Relaxed structures: Sn3H

The hydrogen that caps both faces of a (110) film of Sn was replaced by F or Cl. The film has 16 atoms in its cell. They relaxed, at the in-plane lattice that an earlier step gave it.

A sheet of Sn3H, relaxed in PBE (Quantum ESPRESSO):
16
Lattice="4.7092 0 0 0 6.6599 0 0 0 27.6178" pbc="T T F"
H 2.355 2.359 6.562
H 0 5.966 6.562
Sn 2.355 3.357 7.992
Sn 0 4.967 7.992
Sn 0 0.002 10.295
Sn 2.355 1.663 10.295
Sn 2.355 3.328 12.635
Sn 0 4.997 12.635
Sn 2.355 1.667 14.982
Sn 0 6.658 14.982
Sn 2.355 3.332 17.323
Sn 0 4.993 17.323
Sn 0 0.028 19.625
Sn 2.355 1.637 19.625
H 2.355 2.636 21.056
H 0 5.688 21.056

A sheet of Sn3H, relaxed in PBEsol (SIESTA):
16
Lattice="4.7092 0 0 0 6.6599 0 0 0 27.6178" pbc="T T F"
H 2.355 2.404 6.664
H 0 5.921 6.664
Sn 2.355 3.37 8.126
Sn 0 4.955 8.126
Sn 0 0.016 10.373
Sn 2.355 1.649 10.373
Sn 2.355 3.341 12.661
Sn 0 4.984 12.661
Sn 0 0.011 14.956
Sn 2.355 1.654 14.956
Sn 2.355 3.346 17.244
Sn 0 4.979 17.244
Sn 0 0.04 19.492
Sn 2.355 1.625 19.492
H 2.355 2.591 20.953
H 0 5.734 20.953

A sheet of Sn3H, with F for the outermost H, relaxed in PBE (Quantum ESPRESSO):
16
Lattice="4.7092 0 0 0 6.6599 0 0 0 27.7236" pbc="T T F"
F 2.355 2.093 6.494
F 0 6.231 6.494
Sn 2.355 3.348 7.987
Sn 0 4.977 7.987
Sn 0 0 10.339
Sn 2.355 1.665 10.339
Sn 2.355 3.33 12.687
Sn 0 4.995 12.687
Sn 0 0 15.037
Sn 2.355 1.665 15.037
Sn 2.355 3.33 17.384
Sn 0 4.995 17.384
Sn 0 0.018 19.737
Sn 2.355 1.647 19.737
F 2.355 2.901 21.23
F 0 5.423 21.23

A sheet of Sn3H, with F for the outermost H, relaxed in PBEsol (SIESTA):
16
Lattice="4.7092 0 0 0 6.6599 0 0 0 27.7236" pbc="T T F"
F 2.355 2.104 6.61
F 0 6.221 6.61
Sn 2.355 3.357 8.12
Sn 0 4.968 8.12
Sn 0 0.011 10.419
Sn 2.355 1.654 10.419
Sn 2.355 3.343 12.715
Sn 0 4.982 12.715
Sn 0 0.013 15.008
Sn 2.355 1.652 15.008
Sn 2.355 3.341 17.305
Sn 0 4.984 17.305
Sn 0 0.027 19.604
Sn 2.355 1.638 19.604
F 2.355 2.891 21.114
F 0 5.434 21.114

A sheet of Sn3H, with Cl for the outermost H, relaxed in PBE (Quantum ESPRESSO):
16
Lattice="4.7092 0 0 0 6.6599 0 0 0 28.4614" pbc="T T F"
Cl 2.355 2.201 6.356
Cl 0 6.124 6.356
Sn 2.355 3.365 8.406
Sn 0 4.96 8.406
Sn 0 0.011 10.722
Sn 2.355 1.654 10.722
Sn 2.355 3.332 13.058
Sn 0 4.993 13.058
Sn 0 0.002 15.403
Sn 2.355 1.663 15.403
Sn 2.355 3.341 17.739
Sn 0 4.984 17.739
Sn 0 0.035 20.055
Sn 2.355 1.63 20.055
Cl 2.355 2.794 22.105
Cl 0 5.531 22.105

A sheet of Sn3H, with Cl for the outermost H, relaxed in PBEsol (SIESTA):
16
Lattice="4.7092 0 0 0 6.6599 0 0 0 28.4614" pbc="T T F"
Cl 2.355 2.171 6.503
Cl 0 6.153 6.503
Sn 2.355 3.374 8.538
Sn 0 4.951 8.538
Sn 0 0.022 10.801
Sn 2.355 1.642 10.801
Sn 2.355 3.345 13.086
Sn 0 4.98 13.086
Sn 0 0.015 15.376
Sn 2.355 1.65 15.376
Sn 2.355 3.352 17.661
Sn 0 4.972 17.661
Sn 0 0.044 19.923
Sn 2.355 1.621 19.923
Cl 2.355 2.824 21.958
Cl 0 5.501 21.958
